Relaxed structures: Fe2Co

Films of Fe2Co with (100) faces were cut to different thicknesses. Each has the bulk's composition, and bare surfaces. The in-plane lattice was held at the bulk's, and all atoms relaxed.

The (100) surface of Fe2Co (Fmmm), 4.2 Å film, spin-polarized, relaxed in PBEsol (VASP):
9
Lattice="6.2584 0 0 -1.2574 3.7627 0 0 0 15.7893" pbc="T T F"
Fe 3.809 1.273 6.527
Fe 1.192 2.49 6.527
Co 0 0 6.606
Fe 1.897 0.634 7.895
Co -0.629 1.881 7.895
Fe 3.104 3.129 7.895
Co 0 0 9.183
Fe 3.809 1.273 9.262
Fe 1.192 2.49 9.262

The (100) surface of Fe2Co (Fmmm), 5.6 Å film, spin-polarized, relaxed in PBEsol (VASP):
12
Lattice="6.2584 0 0 -1.2574 3.7627 0 0 0 17.184" pbc="T T F"
Fe 3.832 1.281 6.529
Fe 1.169 2.482 6.529
Co 0 0 6.639
Fe 1.898 0.634 7.856
Co -0.629 1.881 7.86
Fe 3.103 3.128 7.856
Co 0 0 9.324
Fe 3.731 1.247 9.328
Fe 1.269 2.516 9.328
Co -0.629 1.881 10.545
Fe 1.797 0.601 10.655
Fe 3.204 3.162 10.655

The (100) surface of Fe2Co (Fmmm), 7.0 Å film, spin-polarized, relaxed in PBEsol (VASP):
15
Lattice="6.2584 0 0 -1.2574 3.7627 0 0 0 18.5787" pbc="T T F"
Fe 3.832 1.281 6.526
Fe 1.169 2.482 6.526
Co 0 0 6.627
Fe 1.886 0.63 7.875
Co -0.629 1.881 7.886
Fe 3.115 3.132 7.875
Co 0 0 9.289
Fe 3.762 1.257 9.289
Fe 1.239 2.505 9.289
Fe 1.886 0.63 10.704
Co -0.629 1.881 10.692
Fe 3.115 3.132 10.704
Co 0 0 11.952
Fe 3.832 1.281 12.053
Fe 1.169 2.482 12.053
